Trigonal CdTlIn3As4Se from first principles

This crystal was modelled from CdIn4As4S (R3m) by replacing S by Se, then replacing 25% of the In by Tl in an ordered pattern.

Method
The DFT code relaxed the cell in PBE, with the DFT code's soft PAW datasets, plane waves to 420 eV, Gaussian smearing of 0.02 eV. A copy was also relaxed with the machine-learned potential MACE-MPA-0+D3(BJ).

Computing times, on virtual CPUs of a shared Intel Xeon (Granite Rapids) server
Method | k-points | One run
PBE | 6×6×6 | 3.9 min on 1 CPU
MACE-MPA-0+D3(BJ) | n/a | under 1 s on 1 CPU
One run is the wall time to compute the 10-atom cell from scratch, at fixed geometry with those k-points, plus any analysis of its bands, orbitals and charges, which differs between methods.

Properties
Formation energy (eV/atom): PBE gives −0.232, MACE-MPA-0+D3(BJ) gives −0.186
Volume per atom (Å³): PBE gives 30.17, MACE-MPA-0+D3(BJ) gives 29.08
Bulk modulus (GPa): MACE-MPA-0+D3(BJ) gives 54

It has no band gap in PBE.

Stability
At 0 K, MACE-MPA-0+D3(BJ) finds no imaginary vibration at the zone centre.

Structure
The crystal is trigonal (R3m). Its primitive cell in POSCAR format:
CdTlIn3As4Se
1.0
2.2 1.2702 17.9933
-2.2 1.2702 17.9933
0 -2.5403 17.9933
Se As Cd Tl In
1 4 1 1 3
Direct
0.6485 0.6485 0.6485
0.0492 0.0492 0.0492
0.4513 0.4513 0.4513
0.8507 0.8507 0.8507
0.25 0.25 0.25
0.0003 0.0003 0.0003
0.4002 0.4002 0.4002
0.8007 0.8007 0.8007
0.2 0.2 0.2
0.5991 0.5991 0.5991

Tl has 4 As at 2.71 to 2.76 Å; Cd has 1 As at 2.64 and 3 Se at 2.73 Å.